Crystal record: Ta2V4N3 (C2/m)

Ta2V4N3 was derived from Ta2N (P-31m) by replacing 66.7% of the Ta by V in an ordered pattern.

Method
Our DFT code relaxed the cell in r2SCAN, with our DFT code's soft PAW datasets, plane waves to 500 eV, Gaussian smearing of 0.1 eV. A copy was also relaxed with the hybrid HSE06 (our DFT code), PBEsol (our DFT code) and the machine-learned potential PET-OMat-S.

Computing times, on virtual CPUs of a shared AMD EPYC server
Method | k-points | One run
r2SCAN (our DFT code) | 8×8×7 | 78 s on 1 CPU
r2SCAN (VASP) | 8×8×7 | not given
PBEsol (our DFT code) | 8×8×7 | 61 s on 1 CPU
r2SCAN+SOC (our DFT code) | 8×8×7 | 86 s on 2 CPUs
HSE06 (our DFT code) | 8×8×7 | 66 s on 6 CPUs
PET-OMat-S | n/a | under 1 s on 1 CPU
PBEsol+DMFT (w2dynamics) | 8×8×8 | not given
One run is the wall time to compute the 9-atom cell from scratch, at fixed geometry with those k-points, plus any analysis of its bands, orbitals and charges, which differs between methods. DMFT's k-points and times are for primitive cells, which can have fewer atoms, and one run covers its bands and all the iterations of its loop.

HSE06 tends to make a metal's bands too wide and its moments too large, so a GGA is often nearer to measurement. The density of states is a broadened average over interpolated bands, and can be 20% or more from the value at the Fermi level itself.

Structure
The crystal is monoclinic, C2/m (No. 12), with a = 5.046 Å, b = 8.666 Å, c = 4.689 Å, β = 92.3°. Its sites are N 2a (0, 0, 0), 4h (0, 0.328, 1/2); V 8j (0.163, 0.170, 0.249); Ta 4i (0.669, 0, 0.245).

Properties
Property | r2SCAN | HSE06 | PBEsol | PET-OMat-S
Formation energy (eV/atom) | −1.028 | −1.013 | −1.056 | −0.935
Volume per atom (Å³) | 11.38 | 11.19 | 11.21 | 11.61
Bulk modulus (GPa) | n/a | 301 | 287 | 256
Density of states within 0.4 eV of E_F (states/eV per atom) | 0.56 | 0.39 | 0.59 | n/a
Shear modulus (GPa) | n/a | 134 | 144 | 96
Debye temperature from elasticity (K) | n/a | 544 | 562 | 466

It has no band gap in r2SCAN, and the states at the Fermi level are mainly V d. It has none in HSE06 either. Local-orbital LDA in the program SIESTA disagrees on the formation energy, giving −1.362 eV/atom. Dynamical mean-field theory (PBEsol+DMFT in w2dynamics; U = 5.8 eV and J = 0.64 eV on V d; a static U of 6 eV on N p) describes the paramagnet at 600 K. Such results depend on U and J, and some true Mott insulators stay metals. The paramagnet is a Fermi liquid. It has a mass enhancement of 1.3 and no large unscreened d moment.

Stability
At 0 K, r2SCAN finds no imaginary vibration at the zone centre. Its r2SCAN energy of mixing from Ta2N and V2N in the P-31m structure is +45 meV/atom.